Relaxed structures: Na2CO3

In Na2CO3, every Na atom was replaced by Li, Cu or Ag. Each began in the structure of Na2CO3, and the atoms and the lattice relaxed within its symmetry.

Na2CO3 (C2/m), relaxed in revPBE+D3 (SIESTA):
{"group": "C2/m", "cell": {"a": 9.025, "b": 5.402, "c": 6.115, "beta": 103.18}, "sites": [["C", "4i", 0.1629, 0.5, 0.2493], ["Na", "2a", 0, 0, 0], ["Na", "2c", 0, 0, 0.5], ["Na", "4i", 0.1699, 0.5, 0.7431], ["O", "4i", 0.2141, 0, 0.8294], ["O", "8j", 0.1012, 0.2907, 0.2898]]}

Li2CO3 (P63/m), relaxed in PBE (VASP):
{"group": "P6_3/m", "cell": {"a": 4.822, "c": 5.541}, "sites": [["C", "2d", "1/3", "2/3", 0.75], ["Li", "2b", 0, 0, 0], ["Li", "2c", "1/3", "2/3", 0.25], ["O", "6h", 0.0836, 0.3805, 0.75]]}

Li2CO3 (started in P63/m), relaxed in revPBE+D3 (SIESTA):
{"group": "P-1", "cell": {"a": 4.817, "b": 4.817, "c": 5.372, "alpha": 89.97, "beta": 89.98, "gamma": 60.0}, "sites": [["C", "2i", 0.3333, 0.3333, 0.75], ["Li", "1a", 0, 0, 0], ["Li", "1b", 0, 0, 0.5], ["Li", "2i", 0.3334, 0.3333, 0.2503], ["O", "2i", 0.0823, 0.6204, 0.75], ["O", "2i", 0.2972, 0.0823, 0.7499], ["O", "2i", 0.3796, 0.7028, 0.2501]]}

Ag2CO3 (P-1), relaxed in PBE (VASP):
{"group": "P-1", "cell": {"a": 4.652, "b": 5.42, "c": 7.525, "alpha": 79.85, "beta": 77.44, "gamma": 73.99}, "sites": [["Ag", "1a", 0, 0, 0], ["Ag", "1b", 0, 0, 0.5], ["Ag", "2i", 0.2106, 0.3522, 0.1976], ["C", "2i", 0.4628, 0.2557, 0.7656], ["O", "2i", 0.2833, 0.7134, 0.3388], ["O", "2i", 0.287, 0.4474, 0.8478], ["O", "2i", 0.3957, 0.0309, 0.7905]]}

Ag2CO3 (P-1), held on the lattice of Na2CO3, relaxed in PBE (VASP):
{"group": "P-1", "cell": {"a": 5.215, "b": 5.215, "c": 6.144, "alpha": 79.57, "beta": 79.57, "gamma": 61.59}, "sites": [["Ag", "1a", 0, 0, 0], ["Ag", "1b", 0, 0, 0.5], ["Ag", "2i", 0.3202, 0.2983, 0.7535], ["C", "2i", 0.3329, 0.3658, 0.2502], ["O", "2i", 0.1209, 0.3135, 0.226], ["O", "2i", 0.2952, 0.6337, 0.2247], ["O", "2i", 0.4178, 0.8446, 0.7005]]}

Ag2CO3 (P-1), held on the lattice of Na2CO3, relaxed in r2SCAN (VASP):
{"group": "P-1", "cell": {"a": 5.137, "b": 5.138, "c": 5.918, "alpha": 78.71, "beta": 78.71, "gamma": 61.88}, "sites": [["Ag", "1a", 0, 0, 0], ["Ag", "1b", 0, 0, 0.5], ["Ag", "2i", 0.296, 0.3303, 0.7411], ["C", "2i", 0.3539, 0.3474, 0.2455], ["O", "2i", 0.1551, 0.2894, 0.1971], ["O", "2i", 0.3061, 0.6186, 0.2355], ["O", "2i", 0.3989, 0.8637, 0.6969]]}

Ag2CO3 (P-1), held on the lattice of Na2CO3, relaxed in revPBE+D3 (SIESTA):
{"group": "P-1", "cell": {"a": 5.262, "b": 5.262, "c": 6.118, "alpha": 78.86, "beta": 78.86, "gamma": 61.76}, "sites": [["Ag", "1a", 0, 0, 0], ["Ag", "1b", 0, 0, 0.5], ["Ag", "2i", 0.3197, 0.3074, 0.7566], ["C", "2i", 0.3348, 0.359, 0.2495], ["O", "2i", 0.126, 0.3075, 0.2187], ["O", "2i", 0.2941, 0.6262, 0.2299], ["O", "2i", 0.4188, 0.8507, 0.7006]]}
